Relaxed structures: CH5NO2

In CH5NO2 at 4 GPa, every O atom was replaced by S, Se or Te. Each began in the structure of CH5NO2, and the atoms and the lattice relaxed at 4 GPa within its symmetry.

CH5NO2 (Pc), at 4 GPa, relaxed in BEEF-vdW (VASP):
{"group": "Pc", "cell": {"a": 3.484, "b": 4.561, "c": 8.957, "beta": 91.52}, "sites": [["C", "2a", 0.5049, 0.402, 0.6955], ["H", "2a", 0.1532, 0.0902, 0.9007], ["H", "2a", 0.1806, 0.0125, 0.0852], ["H", "2a", 0.5169, 0.4174, 0.2772], ["H", "2a", 0.8257, 0.2292, 0.0177], ["H", "2a", 0.8292, 0.1333, 0.4833], ["N", "2a", 0.9973, 0.05, 0.995], ["O", "2a", 0.4281, 0.1477, 0.7435], ["O", "2a", 0.567, 0.4627, 0.5603]]}

CH5NS2 (Pc), at 4 GPa, relaxed in HSE06+D3 (VASP):
{"group": "Pc", "cell": {"a": 3.776, "b": 5.186, "c": 9.966, "beta": 90.81}, "sites": [["C", "2a", 0.4748, 0.3478, 0.6762], ["H", "2a", 0.1715, 0.0914, 0.1003], ["H", "2a", 0.1788, 0.1256, 0.9327], ["H", "2a", 0.4146, 0.4806, 0.2353], ["H", "2a", 0.8566, 0.2706, 0.0214], ["H", "2a", 0.8581, 0.0513, 0.5047], ["N", "2a", 0.0165, 0.1102, 0.0151], ["S", "2a", 0.5053, 0.0724, 0.7599], ["S", "2a", 0.5265, 0.3918, 0.5127]]}

CH5NS2 (Pc), at 4 GPa, relaxed in rVV10 (our DFT code):
{"group": "Pc", "cell": {"a": 3.767, "b": 5.177, "c": 9.942, "beta": 90.78}, "sites": [["C", "2a", 0.4668, 0.3497, 0.6744], ["H", "2a", 0.1766, 0.0957, 0.1036], ["H", "2a", 0.188, 0.1277, 0.9336], ["H", "2a", 0.3873, 0.4794, 0.2326], ["H", "2a", 0.8561, 0.2718, 0.0218], ["H", "2a", 0.8647, 0.0543, 0.5061], ["N", "2a", 0.0218, 0.1112, 0.0167], ["S", "2a", 0.5202, 0.3921, 0.5079], ["S", "2a", 0.5213, 0.0738, 0.7618]]}

CH5NS2 (Pc), at 4 GPa, relaxed in r2SCAN+D3(BJ) (our DFT code):
{"group": "Pc", "cell": {"a": 3.738, "b": 5.142, "c": 9.922, "beta": 90.54}, "sites": [["C", "2a", 0.4637, 0.3519, 0.6756], ["H", "2a", 0.1805, 0.0871, 0.1011], ["H", "2a", 0.188, 0.1195, 0.9324], ["H", "2a", 0.3751, 0.4804, 0.2342], ["H", "2a", 0.8584, 0.2618, 0.022], ["H", "2a", 0.8671, 0.0632, 0.506], ["N", "2a", 0.0239, 0.1021, 0.0157], ["S", "2a", 0.5194, 0.3991, 0.5105], ["S", "2a", 0.5266, 0.0755, 0.7609]]}

CH5NS2 (Pc), at 4 GPa, relaxed in BEEF-vdW (VASP):
{"group": "Pc", "cell": {"a": 3.833, "b": 5.276, "c": 10.132, "beta": 90.6}, "sites": [["C", "2a", 0.4727, 0.3468, 0.6769], ["H", "2a", 0.1721, 0.092, 0.0978], ["H", "2a", 0.1756, 0.1244, 0.9327], ["H", "2a", 0.4053, 0.4862, 0.2352], ["H", "2a", 0.8591, 0.2656, 0.0215], ["H", "2a", 0.8637, 0.0513, 0.5054], ["N", "2a", 0.0179, 0.1087, 0.0146], ["S", "2a", 0.5039, 0.0727, 0.7591], ["S", "2a", 0.5324, 0.3933, 0.5153]]}

CH5NSe2 (Pc), at 4 GPa, relaxed in HSE06+D3 (VASP):
{"group": "Pc", "cell": {"a": 3.88, "b": 5.354, "c": 10.302, "beta": 90.28}, "sites": [["C", "2a", 0.456, 0.3472, 0.671], ["H", "2a", 0.1735, 0.0925, 0.103], ["H", "2a", 0.1881, 0.1287, 0.9407], ["H", "2a", 0.3578, 0.4921, 0.2242], ["H", "2a", 0.8686, 0.264, 0.0263], ["H", "2a", 0.8764, 0.0476, 0.5086], ["N", "2a", 0.0271, 0.1104, 0.0201], ["Se", "2a", 0.5248, 0.067, 0.7649], ["Se", "2a", 0.5304, 0.3929, 0.4999]]}

CH5NSe2 (Pc), at 4 GPa, relaxed in rVV10 (our DFT code):
{"group": "Pc", "cell": {"a": 3.865, "b": 5.349, "c": 10.323, "beta": 90.27}, "sites": [["C", "2a", 0.4513, 0.3488, 0.6694], ["H", "2a", 0.1793, 0.0954, 0.1052], ["H", "2a", 0.1927, 0.1299, 0.941], ["H", "2a", 0.3419, 0.4918, 0.2223], ["H", "2a", 0.8664, 0.2642, 0.0274], ["H", "2a", 0.8805, 0.0513, 0.5102], ["N", "2a", 0.0303, 0.1103, 0.0215], ["Se", "2a", 0.5222, 0.3942, 0.4952], ["Se", "2a", 0.5382, 0.067, 0.7662]]}

CH5NSe2 (Pc), at 4 GPa, relaxed in r2SCAN+D3(BJ) (our DFT code):
{"group": "Pc", "cell": {"a": 3.849, "b": 5.296, "c": 10.295, "beta": 90.13}, "sites": [["C", "2a", 0.4513, 0.3514, 0.6727], ["H", "2a", 0.1807, 0.0838, 0.1012], ["H", "2a", 0.1906, 0.117, 0.9384], ["H", "2a", 0.3399, 0.4917, 0.2273], ["H", "2a", 0.8677, 0.2514, 0.0255], ["H", "2a", 0.8807, 0.0639, 0.5088], ["N", "2a", 0.0305, 0.0977, 0.0188], ["Se", "2a", 0.5202, 0.4045, 0.501], ["Se", "2a", 0.541, 0.0669, 0.7648]]}

CH5NSe2 (Pc), at 4 GPa, relaxed in BEEF-vdW (VASP):
{"group": "Pc", "cell": {"a": 3.952, "b": 5.45, "c": 10.488, "beta": 90.1}, "sites": [["C", "2a", 0.4561, 0.3471, 0.6717], ["H", "2a", 0.1728, 0.093, 0.1005], ["H", "2a", 0.1825, 0.1264, 0.9407], ["H", "2a", 0.3579, 0.4958, 0.2241], ["H", "2a", 0.8695, 0.2582, 0.0263], ["H", "2a", 0.881, 0.0485, 0.5095], ["N", "2a", 0.0269, 0.1081, 0.0196], ["Se", "2a", 0.52, 0.0665, 0.7644], ["Se", "2a", 0.5361, 0.3955, 0.5017]]}
